Computed properties of RuCoPtIr (P4mm)

RuCoPtIr was built from RuCoPtNi (P4mm; itself made from NiPt by substitution) by replacing Ni by Ir.

How was it computed?
The DFT code relaxed the cell in PBEsol, with the DFT code's soft PAW datasets, plane waves to 420 eV, Gaussian smearing of 0.1 eV. A copy was also relaxed with the machine-learned potential SevenNet-0.

Computing times, on virtual CPUs of a shared Intel Xeon (Granite Rapids) server
Method | k-points | One run
PBEsol | 13×13×5 | 2.5 min on 1 CPU
SevenNet-0 | n/a | under 1 s on 1 CPU
One run is the wall time to compute the 4-atom cell from scratch, at fixed geometry with those k-points, plus any analysis of its bands, orbitals and charges, which differs between methods.

The density of states is a broadened average over interpolated bands, and can be 20% or more from the value at the Fermi level itself. The Fermi velocity is from interpolated bands, which at times puts it 10 to 20% too low. The spins were started parallel, and another order may lie lower.

Where are the atoms?
Tetragonal, P4mm (No. 99), with a = 2.680 Å, c = 7.385 Å
Co 1b (1/2, 1/2, 0.258)
Ir 1b (1/2, 1/2, 0.738)
Ru 1a (0, 0, 0.490)
Pt 1a (0, 0, 0.014)

What does the calculation predict?
Property | Method and value
Formation energy (eV/atom) | PBEsol gives 0.035, SevenNet-0 gives 0.071
Spin moment per atom (μB) | PBEsol gives 0.40
Volume per atom (Å³) | PBEsol gives 13.26, SevenNet-0 gives 14.20
Bulk modulus (GPa) | SevenNet-0 gives 161
Density of states at E_F (states/eV per atom) | PBEsol gives 1.14
Mean Fermi velocity (10⁵ m/s) | PBEsol gives 3.6

It has no band gap in PBEsol, and the states at the Fermi level are mainly Co d, Ir d and Ru d.

What is known of its stability?
At 0 K, SevenNet-0 finds it unstable, with imaginary vibration in a supercell of 64 atoms (down to 62i cm⁻¹). In PBEsol it is unstable against its elements.